Relaxed structures: Ba4PdO6

Biaxial strain was applied to Ba4PdO6 in the (10-10) plane. Positive strain is tensile. Indices refer to the conventional cell of the ordered crystal (R-3c). The atoms and the rest of the lattice relaxed, so that the only stress is the imposed one.

Ba4PdO6 (R-3c), relaxed in r2SCAN (VASP):
{"group": "R-3c", "cell": {"a": 10.223, "c": 12.704}, "sites": [["Ba", "6a", 0, 0, 0.25], ["Ba", "18e", 0, 0.3697, 0.25], ["O", "36f", 0.0216, 0.1769, 0.4057], ["Pd", "6b", 0, 0, 0]]}

Ba4PdO6 (R-3c), relaxed in LAK (VASP):
{"group": "R-3c", "cell": {"a": 10.366, "c": 12.825}, "sites": [["Ba", "6a", 0, 0, 0.25], ["Ba", "18e", 0, 0.3687, 0.25], ["O", "36f", 0.0221, 0.1774, 0.4051], ["Pd", "6b", 0, 0, 0]]}

Ba4PdO6 (R-3c), +0.8% biaxial strain in the (10-10) plane, relaxed in r2SCAN (VASP):
{"group": "C2/c", "cell": {"a": 10.353, "b": 10.305, "c": 7.256, "beta": 91.6}, "sites": [["Ba", "4e", 0, 0.251, 0.75], ["Ba", "4e", 0, 0.3789, 0.25], ["Ba", "8f", 0.1849, 0.0645, 0.1209], ["O", "8f", 0.0779, 0.1512, 0.4397], ["O", "8f", 0.1457, 0.4151, 0.5726], ["O", "8f", 0.2448, 0.184, 0.7719], ["Pd", "4d", 0.25, 0.25, 0.5]]}

Ba4PdO6 (R-3c), +0.8% biaxial strain in the (10-10) plane, relaxed in PBE (VASP):
{"group": "C2/c", "cell": {"a": 10.404, "b": 10.388, "c": 7.305, "beta": 91.35}, "sites": [["Ba", "4e", 0, 0.2509, 0.75], ["Ba", "4e", 0, 0.377, 0.25], ["Ba", "8f", 0.1858, 0.0636, 0.1228], ["O", "8f", 0.0775, 0.1504, 0.4405], ["O", "8f", 0.1448, 0.4153, 0.5722], ["O", "8f", 0.2446, 0.1845, 0.773], ["Pd", "4d", 0.25, 0.25, 0.5]]}

Ba4PdO6 (R-3c), +0.8% biaxial strain in the (10-10) plane, relaxed in LAK (VASP):
{"group": "C2/c", "cell": {"a": 10.466, "b": 10.449, "c": 7.346, "beta": 91.35}, "sites": [["Ba", "4e", 0, 0.251, 0.75], ["Ba", "4e", 0, 0.3798, 0.25], ["Ba", "8f", 0.1845, 0.0649, 0.1199], ["O", "8f", 0.0773, 0.1506, 0.4403], ["O", "8f", 0.1449, 0.4154, 0.5728], ["O", "8f", 0.2445, 0.1841, 0.773], ["Pd", "4d", 0.25, 0.25, 0.5]]}

Ba4PdO6 (R-3c), +1.6% biaxial strain in the (10-10) plane, relaxed in r2SCAN (VASP):
{"group": "C2/c", "cell": {"a": 10.384, "b": 10.387, "c": 7.25, "beta": 92.39}, "sites": [["Ba", "4e", 0, 0.252, 0.75], ["Ba", "4e", 0, 0.3773, 0.25], ["Ba", "8f", 0.185, 0.0639, 0.1221], ["O", "8f", 0.0778, 0.1515, 0.4405], ["O", "8f", 0.1466, 0.4142, 0.5723], ["O", "8f", 0.2455, 0.1848, 0.7726], ["Pd", "4d", 0.25, 0.25, 0.5]]}

Ba4PdO6 (R-3c), +1.6% biaxial strain in the (10-10) plane, relaxed in PBE (VASP):
{"group": "C2/c", "cell": {"a": 10.433, "b": 10.47, "c": 7.302, "beta": 92.14}, "sites": [["Ba", "4e", 0, 0.2518, 0.75], ["Ba", "4e", 0, 0.3751, 0.25], ["Ba", "8f", 0.186, 0.063, 0.1244], ["O", "8f", 0.0774, 0.1507, 0.4413], ["O", "8f", 0.1456, 0.4143, 0.5719], ["O", "8f", 0.2454, 0.1854, 0.7736], ["Pd", "4d", 0.25, 0.25, 0.5]]}

Ba4PdO6 (R-3c), +1.6% biaxial strain in the (10-10) plane, relaxed in LAK (VASP):
{"group": "C2/c", "cell": {"a": 10.5, "b": 10.532, "c": 7.337, "beta": 92.12}, "sites": [["Ba", "4e", 0, 0.2515, 0.75], ["Ba", "4e", 0, 0.3784, 0.25], ["Ba", "8f", 0.1848, 0.0644, 0.121], ["O", "8f", 0.0774, 0.1509, 0.4409], ["O", "8f", 0.1456, 0.4143, 0.5729], ["O", "8f", 0.2452, 0.1847, 0.7737], ["Pd", "4d", 0.25, 0.25, 0.5]]}

Ba4PdO6 (R-3c), +2.4% biaxial strain in the (10-10) plane, relaxed in r2SCAN (VASP):
{"group": "C2/c", "cell": {"a": 10.416, "b": 10.468, "c": 7.246, "beta": 93.15}, "sites": [["Ba", "4e", 0, 0.2529, 0.75], ["Ba", "4e", 0, 0.3755, 0.25], ["Ba", "8f", 0.185, 0.0632, 0.1233], ["O", "8f", 0.0778, 0.1518, 0.4413], ["O", "8f", 0.1474, 0.4131, 0.572], ["O", "8f", 0.2463, 0.1857, 0.7733], ["Pd", "4d", 0.25, 0.25, 0.5]]}

Ba4PdO6 (R-3c), +2.4% biaxial strain in the (10-10) plane, relaxed in PBE (VASP):
{"group": "C2/c", "cell": {"a": 10.461, "b": 10.553, "c": 7.302, "beta": 92.91}, "sites": [["Ba", "4e", 0, 0.2526, 0.75], ["Ba", "4e", 0, 0.373, 0.25], ["Ba", "8f", 0.186, 0.0622, 0.1261], ["O", "8f", 0.0773, 0.1509, 0.4422], ["O", "8f", 0.1465, 0.4132, 0.5714], ["O", "8f", 0.2462, 0.1863, 0.7741], ["Pd", "4d", 0.25, 0.25, 0.5]]}

Ba4PdO6 (R-3c), +2.4% biaxial strain in the (10-10) plane, relaxed in LAK (VASP):
{"group": "C2/c", "cell": {"a": 10.532, "b": 10.615, "c": 7.331, "beta": 92.89}, "sites": [["Ba", "4e", 0, 0.252, 0.75], ["Ba", "4e", 0, 0.377, 0.25], ["Ba", "8f", 0.1849, 0.0639, 0.122], ["O", "8f", 0.0774, 0.1511, 0.4415], ["O", "8f", 0.1462, 0.4132, 0.5729], ["O", "8f", 0.2461, 0.1854, 0.7744], ["Pd", "4d", 0.25, 0.25, 0.5]]}

Ba4PdO6 (R-3c), +2.4% biaxial strain in the (10-10) plane, other dimensions held, relaxed in r2SCAN (VASP):
{"group": "C2/c", "cell": {"a": 10.492, "b": 10.468, "c": 7.324, "beta": 92.07}, "sites": [["Ba", "4e", 0, 0.2511, 0.75], ["Ba", "4e", 0, 0.3741, 0.25], ["Ba", "8f", 0.1869, 0.0625, 0.1251], ["O", "8f", 0.0794, 0.1516, 0.4411], ["O", "8f", 0.1463, 0.4129, 0.5714], ["O", "8f", 0.2452, 0.1855, 0.7709], ["Pd", "4d", 0.25, 0.25, 0.5]]}

Ba4PdO6 (R-3c), +2.4% biaxial strain in the (10-10) plane, other dimensions held, relaxed in PBE (VASP):
{"group": "C2/c", "cell": {"a": 10.544, "b": 10.553, "c": 7.372, "beta": 91.83}, "sites": [["Ba", "4e", 0, 0.2509, 0.75], ["Ba", "4e", 0, 0.3715, 0.25], ["Ba", "8f", 0.1882, 0.0614, 0.1277], ["O", "8f", 0.0791, 0.1507, 0.4419], ["O", "8f", 0.1454, 0.4129, 0.571], ["O", "8f", 0.2451, 0.1861, 0.772], ["Pd", "4d", 0.25, 0.25, 0.5]]}

Ba4PdO6 (R-3c), +2.4% biaxial strain in the (10-10) plane, other dimensions held, relaxed in LAK (VASP):
{"group": "C2/c", "cell": {"a": 10.605, "b": 10.615, "c": 7.415, "beta": 91.82}, "sites": [["Ba", "4e", 0, 0.2508, 0.75], ["Ba", "4e", 0, 0.3758, 0.25], ["Ba", "8f", 0.1863, 0.0633, 0.1237], ["O", "8f", 0.0786, 0.151, 0.4415], ["O", "8f", 0.1454, 0.4132, 0.5722], ["O", "8f", 0.2449, 0.1853, 0.772], ["Pd", "4d", 0.25, 0.25, 0.5]]}
